Relaxed structures: As4P3Br3

One point defect at a time was put into a sheet of As4P3Br3: P vacancy (site 2 of 3); As vacancy (next to 4 P); As vacancy (next to 1 As and 4 Br). The perfect cell has 30 atoms. Its lattice was held, and the atoms relaxed.

A sheet of As4P3Br3, relaxed in PBE (GPAW):
30
Lattice="-5.4759 -12.3591 0 10.9519 0 0 0 0 16.8753" pbc="T T F"
P 1.825 -2.479 6.339
P 5.476 -2.479 6.339
P 9.127 -2.479 6.339
Br -1.825 -8.582 6.707
Br 1.825 -8.582 6.707
Br 5.476 -8.582 6.707
As 0 -0.938 6.923
As 3.651 -0.938 6.923
As 7.301 -0.938 6.923
As 0 -5.92 8.021
As 3.651 -5.92 8.021
As 7.301 -5.92 8.021
As 1.825 -3.014 8.617
As 5.476 -3.014 8.617
As 9.127 -3.014 8.617
As -3.651 -8.419 8.657
As 0 -8.419 8.657
As 3.651 -8.419 8.657
Br -3.651 -11.749 9.103
Br 0 -11.749 9.103
Br 3.651 -11.749 9.103
P 0 -1.533 9.264
P 3.651 -1.533 9.264
P 7.301 -1.533 9.264
P -1.825 -5.225 9.472
P 1.825 -5.225 9.472
P 5.476 -5.225 9.472
Br -1.825 -8.297 10.591
Br 1.825 -8.297 10.591
Br 5.476 -8.297 10.591

A neutral P vacancy (site 2 of 3) in a sheet of As4P3Br3, 30-atom cell, spin-polarized, relaxed in PBE (GPAW):
29
Lattice="-5.4759 -12.3591 0 10.9519 0 0 0 0 16.8753" pbc="T T F"
Br 5.498 -7.975 5.809
Br -1.779 -7.932 5.823
Br 1.84 -7.783 5.824
As 7.18 -1.22 6.286
P 5.252 -2.57 6.867
P 9.012 -2.522 7.17
P 1.673 -2.322 7.27
Br 1.371 -11.628 7.664
As -3.615 -8.338 7.749
As 3.675 -8.262 7.739
As -0.242 -0.853 7.735
As 0.044 -8.178 7.753
As 7.364 -5.781 7.839
As 3.699 -5.715 7.85
As 0.028 -5.616 7.939
As 3.638 -0.996 7.908
As 5.757 -3.146 9.105
P 5.543 -5.482 9.405
As 8.598 -3.074 9.421
P 1.915 -5.498 9.483
P -1.864 -5.411 9.486
As 1.73 -3.152 9.485
Br -1.796 -8.784 9.615
Br 5.484 -8.733 9.606
Br 1.848 -8.692 9.662
P 3.801 -2.121 10.053
P -0.342 -1.185 10.144
Br -3.962 -12.039 10.32
Br 3.462 -12.045 10.632

A neutral As vacancy (next to 4 P) in a sheet of As4P3Br3, 30-atom cell, relaxed in PBE (GPAW):
29
Lattice="-5.4759 -12.3591 0 10.9519 0 0 0 0 16.8753" pbc="T T F"
Br 5.476 -8.131 6.424
Br -1.818 -8.424 6.569
Br 1.818 -8.424 6.569
P 1.666 -2.768 6.613
P 9.286 -2.768 6.613
P 5.476 -3.245 6.82
As 3.787 -1.526 6.806
As 7.165 -1.526 6.806
As 0 -1.116 7.261
As 3.492 -5.659 7.818
As 7.46 -5.659 7.818
As 0 -5.757 8.133
As 3.698 -8.125 8.44
As 7.254 -8.125 8.44
Br 0 -11.545 8.511
As 0 -8.348 8.521
P 5.476 -4.518 8.761
As 1.889 -3.02 8.916
As 9.063 -3.02 8.916
P 3.832 -1.385 9.168
P 7.119 -1.385 9.168
P -1.887 -5.264 9.589
P 1.887 -5.264 9.589
P 0 -1.792 9.612
Br -3.158 -12.077 9.68
Br 3.158 -12.077 9.68
Br -1.894 -8.365 10.406
Br 1.894 -8.365 10.406
Br 5.476 -7.789 10.404

A neutral As vacancy (next to 1 As and 4 Br) in a sheet of As4P3Br3, 30-atom cell, relaxed in PBE (GPAW):
29
Lattice="-5.4759 -12.3591 0 10.9519 0 0 0 0 16.8753" pbc="T T F"
P 1.825 -2.5 6.319
P 5.558 -2.263 6.324
P 9.044 -2.263 6.324
Br 1.825 -8.633 6.671
Br -1.865 -8.432 6.719
Br 5.515 -8.432 6.719
As 0.033 -0.903 6.853
As 3.617 -0.903 6.853
As 7.301 -0.726 7.158
As -0.028 -5.951 7.991
As 3.678 -5.951 7.991
As 7.301 -5.654 7.988
As -0.129 -8.423 8.508
As 3.78 -8.423 8.508
As 5.59 -3.179 8.498
As 9.013 -3.179 8.498
As 1.825 -3.121 8.578
P -0.013 -1.586 9.118
P 3.663 -1.586 9.118
Br -0.21 -11.804 9.307
Br 3.86 -11.804 9.307
P 7.301 -1.745 9.333
P 1.825 -5.364 9.486
Br -3.651 -12.133 9.593
P -1.843 -5.541 9.571
P 5.493 -5.541 9.571
Br 1.825 -8.122 10.519
Br -1.843 -7.907 10.51
Br 5.494 -7.907 10.51
